In3GaSb4 (Pmm2)

In3GaSb4 was built from In3GaAs4 (Pmm2; itself made from InAs by substitution) by replacing As by Sb.

The geometry is from PBEsol (VASP, 450 eV cutoff) under symmetry constraints. Values from the machine-learned potential MACE-MPA-0 and RPBE (GPAW) follow a separate relaxation.

Computing times, on virtual CPUs of a shared server
Method | k-points | One run
PBEsol (VASP) | 6×3×4 | not given
RPBE (GPAW) | 6×3×4 | 2.4 min on 4 CPUs
r2SCAN+rVV10 (VASP) | 6×3×4 | not given
MACE-MPA-0 | n/a | under 1 s on 1 CPU
One run is the wall time to compute the 8-atom cell from scratch, at fixed geometry with those k-points, plus any analysis of its bands, orbitals and charges, which differs between methods.

The hardness isn't simulated, but is estimated as 0.151 times the shear modulus, by Teter's empirical rule. In tests on known covalent crystals, that was typically within 20% of the measured hardness, and at times 50% off. It leaves out the hardening of real samples by alloying, dopants and other defects.

Formation energy (eV/atom): PBEsol gives −0.075, MACE-MPA-0 gives −0.126, RPBE gives −0.169
Volume per atom (Å³): PBEsol gives 33.09, MACE-MPA-0 gives 34.43, RPBE gives 35.73
Bulk modulus (GPa): PBEsol gives 45, MACE-MPA-0 gives 43
Vickers hardness estimate (GPa): PBEsol gives 3.3, MACE-MPA-0 gives 2.9
Shear modulus (GPa): PBEsol gives 22, MACE-MPA-0 gives 19
Debye temperature from elasticity (K): PBEsol gives 202, MACE-MPA-0 gives 193

It has no band gap in PBEsol.

At 0 K, PBEsol finds no imaginary vibration at the zone centre, though local-orbital PBE in the program CP2K finds it unstable, with imaginary vibration at the zone centre (down to 117i cm⁻¹).

The crystal is orthorhombic (Pmm2). Its primitive cell in POSCAR format:
In3GaSb4
1.0
4.5385 0 0
0 9.1004 0
0 0 6.4086
Ga Sb In
1 4 3
Direct
0 0 0.7521
0 0.7609 0.9909
0.5 0.5 0.4908
0 0.2391 0.9909
0.5 0 0.5249
0.5 0.7583 0.2505
0 0.5 0.7493
0.5 0.2417 0.2505